Bi4As4Se8Te3S (Pm)

Bi4As4Se8Te3S was built from BiSbSe2Te (R-3m; itself made from Sb2Se2Te by substitution) by replacing Sb by As, then replacing 25% of the Te by S in an ordered pattern.

How was it computed?
Structure relaxed by rev-vdW-DF2 in the program VASP. Also run on that structure: the hybrid HSE06+D3(BJ) (VASP).

Computing times, on virtual CPUs of a shared Intel Xeon server
Method | k-points | One run
rev-vdW-DF2 (VASP) | 5×3×1 | not given
r2SCAN+D3(BJ) (GPAW) | 5×3×1 | 12 min on 8 CPUs
MS0 (VASP) | 5×3×1 | not given
SCAN0 (VASP) | 3×2×1 | not given
HSE06+D3(BJ) (VASP) | 3×2×1 | not given
One run is the wall time to compute the 20-atom cell from scratch, at fixed geometry with those k-points, plus any analysis of its bands, orbitals and charges, which differs between methods.

Spin-orbit coupling is left out of the properties listed below, though the crystal holds Bi and Te. The formation energy's elemental references include the S8 molecule.

Where are the atoms?
The crystal is monoclinic (Pm). Its primitive cell in POSCAR format:
Bi4As4Se8Te3S
1.0
-2.0202 -3.499 0
-6.1145 3.5302 0.0272
2.1014 -1.2132 -19.0384
Se As S Te Bi
8 4 1 3 4
Direct
0.5 0.1422 0.9348
0 0.6423 0.9347
0.5 0.8524 0.0667
0 0.3729 0.0778
0 0.1371 0.435
0.5 0.6605 0.4314
0 0.8382 0.5624
0.5 0.343 0.5603
0.5 0.9584 0.3696
0 0.5005 0.3494
0.5 0.0302 0.6356
0 0.536 0.6292
0 0.7439 0.2716
0.5 0.257 0.2672
0 0.2353 0.7301
0.5 0.7343 0.7297
0 0.9446 0.8459
0.5 0.4421 0.8499
0 0.0576 0.1497
0.5 0.5713 0.1689

What does the calculation predict?
Band gap (eV): rev-vdW-DF2 gives 0.28, HSE06+D3(BJ) gives 0.70
Formation energy (eV/atom): rev-vdW-DF2 gives −0.178
Volume per atom (Å³): rev-vdW-DF2 gives 27.14

The rev-vdW-DF2 gap is so narrow that the bands may be crossed or inverted. SCAN0 typically makes a semiconductor's gap 0.7 eV too wide. The hybrid SCAN0 in the program VASP disagrees on the band gap, giving 1.27 eV.

What is known of its stability?
At 0 K, the machine-learned potential MACE-MPA-0+D3(BJ) finds no imaginary vibration in a supercell of 40 atoms. Its rev-vdW-DF2 energy of mixing from BiAsSe2Te and BiAsSe2S in the R-3m structure is +8 meV/atom.